Hexagonal TaNbGe2 from first principles

This crystal was built from TaNbC2 (P3m1; itself made from NbN by substitution) by replacing C by Ge.

r2SCAN: meta-GGA DFT (our DFT code), gave the structure
PBEsol: plane-wave DFT (our DFT code), relaxed for itself

Computing times, on virtual CPUs of a shared Intel Xeon (Granite Rapids) server
Method | k-points | One run
r2SCAN (our DFT code) | 10×10×7 | 61 s on 1 CPU
r2SCAN (VASP) | 10×10×7 | not given
PBEsol (our DFT code) | 10×10×7 | 38 s on 1 CPU
rSCAN (VASP) | 10×10×7 | not given
One run is the wall time to compute the 4-atom cell from scratch, at fixed geometry with those k-points, plus any analysis of its bands, orbitals and charges, which differs between methods.

A machine-learned potential finds that this structure, once disturbed, distorts and gains at least 116 meV per atom. The plasma energy is the unscreened one, from the bands' slopes on the Fermi surface, which was sampled on a fine grid of its own, and not on the k-mesh. It is not the plasmon's energy, which is shifted by transitions between bands. Among metals that have been measured, Drude fits to optical data mostly come within 10% of such values for simple and noble metals. They are up to about 40% lower for transition metals and their compounds, and lower still for strongly correlated ones. The mean over directions is a root mean square. Spin-orbit coupling can matter with Ta: in tests on metals with 5d elements, it lowered the plasma energy by 5% typically and 17% at most. The product ρλ of resistivity and mean free path follows from the Fermi surface alone, which was sampled on a fine grid of its own, and not on the k-mesh. It assumes one mean free path λ for all electrons, and gives neither ρ nor λ by itself. The smaller it is, the less resistivity a thin film's or wire's surfaces add. As a guide to real films it is rough: among metals that have been measured, fits to resistivity against thickness match it for some, and are larger for most, at times tenfold. The mean over directions is a harmonic one, and can be far from the value in any one direction: here the values in the basal plane and along c differ by a factor of up to 1.7. Spin-orbit coupling can matter with Ta: in tests on W and Pt, it raised ρλ by 10 to 25%.

{"space_group": "P-6m2 (No. 187)", "abc_angstrom": [4.453, 4.453, 5.097], "angles": [90, 90, 120], "sites": [["Ge", "1c", 0.3333, 0.6667, 0], ["Ge", "1f", 0.6667, 0.3333, 0.5], ["Nb", "1e", 0.6667, 0.3333, 0], ["Ta", "1d", 0.3333, 0.6667, 0.5]]}

Property | r2SCAN | PBEsol
Formation energy (eV/atom) | 0.215 | 0.290
Volume per atom (Å³) | 21.88 | 21.49
Drude plasma energy (mean over directions), in eV | 4.51 | 4.56
Resistivity times mean free path, ρλ (mean over directions), in 10⁻¹⁶ Ω m² | 11.4 | 11.1

It has no band gap in r2SCAN, and the states at the Fermi level are mainly Nb d and Ta d.

At 0 K, PBEsol finds almost no stiffness against one strain. In r2SCAN it is unstable against its elements.